Relaxed structures: Pb4CdS5

Films of Pb4CdS5 with (001) faces were cut to different thicknesses. Each has the bulk's composition, and bare surfaces. The in-plane lattice was held at the bulk's, and all atoms relaxed.

Pb4CdS5 (I4/m), relaxed in r2SCAN+rVV10:
{"group": "I4/m", "cell": {"a": 9.219, "c": 5.89}, "sites": [["Cd", "2b", 0, 0, 0.5], ["Pb", "8h", 0.1009, 0.2972, 0], ["S", "2a", 0, 0, 0], ["S", "8h", 0.0981, 0.2779, 0.5]]}

The (001) surface of Pb4CdS5 (I4/m), 5.9 Å film, relaxed in HSE06:
20
Lattice="9.2688 0 0 0 9.2688 0 0 0 15.9266" pbc="T T F"
S 4.634 4.634 6.252
Pb 3.621 1.873 6.48
Pb 7.396 3.621 6.48
Pb 1.873 5.648 6.48
Pb 5.648 7.396 6.48
S 6.71 0.884 6.775
S 0.884 2.559 6.775
S 8.384 6.71 6.775
S 2.559 8.384 6.775
Cd 0 0 7.084
Cd 4.634 4.634 8.842
S 3.75 2.076 9.151
S 7.193 3.75 9.151
S 2.076 5.519 9.151
S 5.519 7.193 9.151
Pb 6.507 1.014 9.446
Pb 1.014 2.762 9.446
Pb 8.255 6.507 9.446
Pb 2.762 8.255 9.446
S 0 0 9.675

The (001) surface of Pb4CdS5 (I4/m), 5.9 Å film, relaxed in PBEsol:
20
Lattice="9.1578 0 0 0 9.1578 0 0 0 15.9266" pbc="T T F"
S 4.579 4.579 6.268
Pb 3.628 1.834 6.501
Pb 7.324 3.628 6.501
Pb 1.834 5.53 6.501
Pb 5.53 7.324 6.501
S 6.623 0.873 6.747
S 0.873 2.535 6.747
S 8.285 6.623 6.747
S 2.535 8.285 6.747
Cd 0 0 7.076
Cd 4.579 4.579 8.851
S 3.706 2.044 9.179
S 7.114 3.706 9.179
S 2.044 5.452 9.179
S 5.452 7.114 9.179
Pb 6.413 0.951 9.426
Pb 0.951 2.745 9.426
Pb 8.207 6.413 9.426
Pb 2.745 8.207 9.426
S 0 0 9.659

The (001) surface of Pb4CdS5 (I4/m), 5.9 Å film, relaxed in r2SCAN:
20
Lattice="9.2743 0 0 0 9.2743 0 0 0 15.9266" pbc="T T F"
S 4.637 4.637 6.247
Pb 3.632 1.869 6.468
Pb 7.405 3.632 6.468
Pb 1.869 5.642 6.468
Pb 5.642 7.405 6.468
S 6.714 0.884 6.78
S 0.884 2.56 6.78
S 8.39 6.714 6.78
S 2.56 8.39 6.78
Cd 0 0 7.085
Cd 4.637 4.637 8.842
S 3.753 2.077 9.147
S 7.197 3.753 9.147
S 2.077 5.521 9.147
S 5.521 7.197 9.147
Pb 6.506 1.005 9.458
Pb 1.005 2.768 9.458
Pb 8.269 6.506 9.458
Pb 2.768 8.269 9.458
S 0 0 9.68

The (001) surface of Pb4CdS5 (I4/m), 5.9 Å film, relaxed in r2SCAN+rVV10:
20
Lattice="9.2191 0 0 0 9.2191 0 0 0 15.9266" pbc="T T F"
S 4.61 4.61 6.248
Pb 3.627 1.85 6.466
Pb 7.369 3.627 6.466
Pb 1.85 5.592 6.466
Pb 5.592 7.369 6.466
S 6.668 0.881 6.784
S 0.881 2.551 6.784
S 8.338 6.668 6.784
S 2.551 8.338 6.784
Cd 0 0 7.086
Cd 4.61 4.61 8.84
S 3.729 2.058 9.143
S 7.161 3.729 9.143
S 2.058 5.49 9.143
S 5.49 7.161 9.143
Pb 6.46 0.982 9.461
Pb 0.982 2.759 9.461
Pb 8.237 6.46 9.461
Pb 2.759 8.237 9.461
S 0 0 9.678

The (001) surface of Pb4CdS5 (I4/m), 8.8 Å film, relaxed in HSE06:
30
Lattice="9.2688 0 0 0 9.2688 0 0 0 18.8533" pbc="T T F"
S 6.727 0.9 6.507
S 0.9 2.542 6.507
S 8.369 6.727 6.507
S 2.542 8.369 6.507
Pb 3.547 1.868 6.585
Pb 7.401 3.547 6.585
Pb 1.868 5.722 6.585
Pb 5.722 7.401 6.585
Cd 0 0 6.718
S 4.634 4.634 6.857
S 0 0 9.427
Pb 6.522 0.9 9.427
S 3.713 1.924 9.427
Pb 0.9 2.747 9.427
S 7.345 3.713 9.427
Cd 4.634 4.634 9.427
S 1.924 5.556 9.427
Pb 8.368 6.522 9.427
S 5.556 7.345 9.427
Pb 2.747 8.368 9.427
S 4.634 4.634 11.996
Cd 0 0 12.135
S 6.727 0.9 12.346
Pb 3.547 1.868 12.268
S 0.9 2.542 12.346
Pb 7.401 3.547 12.268
Pb 1.868 5.722 12.268
S 8.369 6.727 12.346
Pb 5.722 7.401 12.268
S 2.542 8.369 12.346

The (001) surface of Pb4CdS5 (I4/m), 8.8 Å film, relaxed in PBEsol:
30
Lattice="9.1578 0 0 0 9.1578 0 0 0 18.8533" pbc="T T F"
S 6.625 0.892 6.526
S 0.892 2.532 6.526
S 8.266 6.625 6.526
S 2.532 8.266 6.526
Pb 3.572 1.821 6.605
Pb 7.336 3.572 6.605
Pb 1.821 5.586 6.605
Pb 5.586 7.336 6.605
Cd 0 0 6.751
S 4.579 4.579 6.868
S 0 0 9.427
Pb 6.44 0.887 9.427
S 3.689 1.917 9.427
Pb 0.887 2.718 9.427
S 7.241 3.689 9.427
Cd 4.579 4.579 9.427
S 1.917 5.468 9.427
Pb 8.27 6.44 9.427
S 5.468 7.241 9.427
Pb 2.718 8.27 9.427
S 4.579 4.579 11.985
Cd 0 0 12.102
Pb 3.572 1.821 12.249
Pb 7.336 3.572 12.249
Pb 1.821 5.586 12.249
Pb 5.586 7.336 12.249
S 6.625 0.892 12.327
S 0.892 2.532 12.327
S 8.266 6.625 12.327
S 2.532 8.266 12.327

The (001) surface of Pb4CdS5 (I4/m), 8.8 Å film, relaxed in r2SCAN:
30
Lattice="9.2743 0 0 0 9.2743 0 0 0 18.8533" pbc="T T F"
S 6.73 0.901 6.505
S 0.901 2.545 6.505
S 8.373 6.73 6.505
S 2.545 8.373 6.505
Pb 3.564 1.865 6.578
Pb 7.41 3.564 6.578
Pb 1.865 5.71 6.578
Pb 5.71 7.41 6.578
Cd 0 0 6.722
S 4.637 4.637 6.851
S 0 0 9.427
Pb 6.522 0.897 9.427
S 3.72 1.936 9.427
Pb 0.897 2.752 9.427
S 7.339 3.72 9.427
Cd 4.637 4.637 9.427
S 1.936 5.554 9.427
Pb 8.377 6.522 9.427
S 5.554 7.339 9.427
Pb 2.752 8.377 9.427
S 4.637 4.637 12.002
Cd 0 0 12.131
S 6.73 0.901 12.348
Pb 3.564 1.865 12.276
S 0.901 2.545 12.348
Pb 7.41 3.564 12.276
Pb 1.865 5.71 12.276
S 8.373 6.73 12.348
Pb 5.71 7.41 12.276
S 2.545 8.373 12.348

The (001) surface of Pb4CdS5 (I4/m), 8.8 Å film, relaxed in r2SCAN+rVV10:
30
Lattice="9.2191 0 0 0 9.2191 0 0 0 18.8533" pbc="T T F"
S 6.679 0.899 6.516
S 0.899 2.541 6.516
S 8.32 6.679 6.516
S 2.541 8.32 6.516
Pb 3.571 1.846 6.582
Pb 7.373 3.571 6.582
Pb 1.846 5.648 6.582
Pb 5.648 7.373 6.582
Cd 0 0 6.735
S 4.61 4.61 6.849
S 0 0 9.427
Pb 6.481 0.894 9.427
S 3.704 1.931 9.427
Pb 0.894 2.738 9.427
S 7.288 3.704 9.427
Cd 4.61 4.61 9.427
S 1.931 5.515 9.427
Pb 8.325 6.481 9.427
S 5.515 7.288 9.427
Pb 2.738 8.325 9.427
S 4.61 4.61 12.004
Cd 0 0 12.118
S 6.679 0.899 12.338
Pb 3.571 1.846 12.271
S 0.899 2.541 12.338
Pb 7.373 3.571 12.271
Pb 1.846 5.648 12.271
S 8.32 6.679 12.338
Pb 5.648 7.373 12.271
S 2.541 8.32 12.338

The (001) surface of Pb4CdS5 (I4/m), 11.7 Å film, relaxed in HSE06:
40
Lattice="9.2688 0 0 0 9.2688 0 0 0 21.7799" pbc="T T F"
Pb 3.603 1.902 6.453
Pb 7.367 3.603 6.453
Pb 1.902 5.666 6.453
Pb 5.666 7.367 6.453
S 6.756 0.878 6.631
S 0.878 2.513 6.631
S 4.634 4.634 6.622
S 8.391 6.756 6.631
S 2.513 8.391 6.631
Cd 0 0 6.915
S 3.728 1.971 9.142
S 7.297 3.728 9.142
S 1.971 5.54 9.142
S 5.54 7.297 9.142
Cd 4.634 4.634 9.278
Pb 6.489 0.943 9.355
Pb 0.943 2.779 9.355
Pb 8.326 6.489 9.355
Pb 2.779 8.326 9.355
S 0 0 9.736
S 4.634 4.634 12.044
Pb 3.691 1.855 12.425
Pb 7.414 3.691 12.425
Pb 1.855 5.577 12.425
Pb 5.577 7.414 12.425
Cd 0 0 12.502
S 6.606 0.906 12.638
S 0.906 2.663 12.638
S 8.363 6.606 12.638
S 2.663 8.363 12.638
Cd 4.634 4.634 14.865
S 3.757 2.121 15.149
S 7.147 3.757 15.149
S 2.121 5.512 15.149
S 5.512 7.147 15.149
S 0 0 15.158
Pb 6.536 1.032 15.327
Pb 1.032 2.733 15.327
Pb 8.237 6.536 15.327
Pb 2.733 8.237 15.327

The (001) surface of Pb4CdS5 (I4/m), 11.7 Å film, relaxed in PBEsol:
40
Lattice="9.1578 0 0 0 9.1578 0 0 0 21.7799" pbc="T T F"
Pb 3.608 1.851 6.529
Pb 7.307 3.608 6.529
Pb 1.851 5.549 6.529
Pb 5.549 7.307 6.529
S 6.662 0.871 6.648
S 0.871 2.496 6.648
S 8.287 6.662 6.648
S 2.496 8.287 6.648
S 4.579 4.579 6.711
Cd 0 0 6.944
S 3.692 1.948 9.236
S 7.21 3.692 9.236
S 1.948 5.466 9.236
S 5.466 7.21 9.236
Cd 4.579 4.579 9.34
Pb 6.41 0.911 9.401
Pb 0.911 2.748 9.401
Pb 8.247 6.41 9.401
Pb 2.748 8.247 9.401
S 0 0 9.736
S 4.579 4.579 12.044
Cd 0 0 12.44
Pb 3.668 1.831 12.379
Pb 7.327 3.668 12.379
Pb 1.831 5.49 12.379
Pb 5.49 7.327 12.379
S 6.527 0.887 12.543
S 0.887 2.631 12.543
S 8.271 6.527 12.543
S 2.631 8.271 12.543
Cd 4.579 4.579 14.836
S 0 0 15.069
S 3.708 2.083 15.132
S 7.075 3.708 15.132
S 2.083 5.45 15.132
S 5.45 7.075 15.132
Pb 6.43 0.971 15.25
Pb 0.971 2.728 15.25
Pb 8.187 6.43 15.25
Pb 2.728 8.187 15.25

The (001) surface of Pb4CdS5 (I4/m), 11.7 Å film, relaxed in r2SCAN:
40
Lattice="9.2743 0 0 0 9.2743 0 0 0 21.7799" pbc="T T F"
Pb 3.613 1.897 6.443
Pb 7.377 3.613 6.443
Pb 1.897 5.661 6.443
Pb 5.661 7.377 6.443
S 6.761 0.878 6.636
S 0.878 2.514 6.636
S 4.637 4.637 6.628
S 8.396 6.761 6.636
S 2.514 8.396 6.636
Cd 0 0 6.929
S 3.733 1.973 9.141
S 7.301 3.733 9.141
S 1.973 5.542 9.141
S 5.542 7.301 9.141
Cd 4.637 4.637 9.285
Pb 6.487 0.937 9.37
Pb 0.937 2.787 9.37
Pb 8.337 6.487 9.37
Pb 2.787 8.337 9.37
S 0 0 9.75
S 4.637 4.637 12.03
Pb 3.7 1.85 12.41
Pb 7.424 3.7 12.41
Pb 1.85 5.575 12.41
Pb 5.575 7.424 12.41
Cd 0 0 12.495
S 6.611 0.904 12.639
S 0.904 2.664 12.639
S 8.37 6.611 12.639
S 2.664 8.37 12.639
Cd 4.637 4.637 14.851
S 3.759 2.124 15.144
S 7.151 3.759 15.144
S 2.124 5.515 15.144
S 5.515 7.151 15.144
S 0 0 15.152
Pb 6.534 1.024 15.337
Pb 1.024 2.74 15.337
Pb 8.25 6.534 15.337
Pb 2.74 8.25 15.337

The (001) surface of Pb4CdS5 (I4/m), 11.7 Å film, relaxed in r2SCAN+rVV10:
40
Lattice="9.2191 0 0 0 9.2191 0 0 0 21.7799" pbc="T T F"
Pb 3.611 1.875 6.462
Pb 7.344 3.611 6.462
Pb 1.875 5.608 6.462
Pb 5.608 7.344 6.462
S 4.61 4.61 6.646
S 6.71 0.877 6.659
S 0.877 2.509 6.659
S 8.342 6.71 6.659
S 2.509 8.342 6.659
Cd 0 0 6.957
S 3.711 1.964 9.163
S 7.255 3.711 9.163
S 1.964 5.508 9.163
S 5.508 7.255 9.163
Cd 4.61 4.61 9.294
Pb 6.446 0.926 9.396
Pb 0.926 2.773 9.396
Pb 8.293 6.446 9.396
Pb 2.773 8.293 9.396
S 0 0 9.753
S 4.61 4.61 12.027
Pb 3.683 1.836 12.384
Pb 7.383 3.683 12.384
Pb 1.836 5.536 12.384
Pb 5.536 7.383 12.384
Cd 0 0 12.486
S 6.574 0.898 12.617
S 0.898 2.646 12.617
S 8.321 6.574 12.617
S 2.646 8.321 12.617
Cd 4.61 4.61 14.823
S 0 0 15.134
S 3.733 2.101 15.121
S 7.118 3.733 15.121
S 2.101 5.486 15.121
S 5.486 7.118 15.121
Pb 6.485 0.999 15.318
Pb 0.999 2.735 15.318
Pb 8.221 6.485 15.318
Pb 2.735 8.221 15.318
